Relaxed structures: YAl3O6

One point defect at a time was put into YAl3O6: O vacancy (next to 3 Al); Al vacancy (6-fold site); H interstitial. The perfect cell has 30 atoms. Its lattice was held, and the atoms relaxed.

A neutral O vacancy (next to 3 Al) in YAl3O6 (C2/m), 30-atom cell, relaxed in PBE (Quantum ESPRESSO):
29
Lattice="0 2.1578 6.5978 4.9359 -5.3992 -0.0017 4.9359 5.3992 0.0017" pbc="T T T"
Al 4.936 -4.639 0.85
O 3.323 -0.693 1.066
O 6.549 -0.693 1.066
Al 3.215 1.21 1.252
Al 6.657 1.21 1.252
Al 4.936 -0.86 1.954
O 1.516 0.925 1.979
O 8.356 0.925 1.979
O 4.936 0.965 2.053
Al 1.673 -0.853 2.459
Al 8.199 -0.853 2.459
O 3.24 2.653 2.549
O 6.632 2.653 2.549
O 4.936 -2.427 2.779
Al 4.936 2.419 3.337
O 4.936 4.329 3.444
Al 1.617 2.602 3.483
Al 8.255 2.602 3.483
O 2.996 -0.975 3.717
O 6.876 -0.975 3.717
O 1.612 1.505 4.825
O 4.936 1.509 4.814
O 8.259 1.505 4.825
Y 4.936 5.538 5.548
Y 3.274 0.233 5.612
Y 6.598 0.233 5.612
O 4.936 -1.04 6.419
O 3.301 4.339 6.418
O 6.571 4.339 6.418
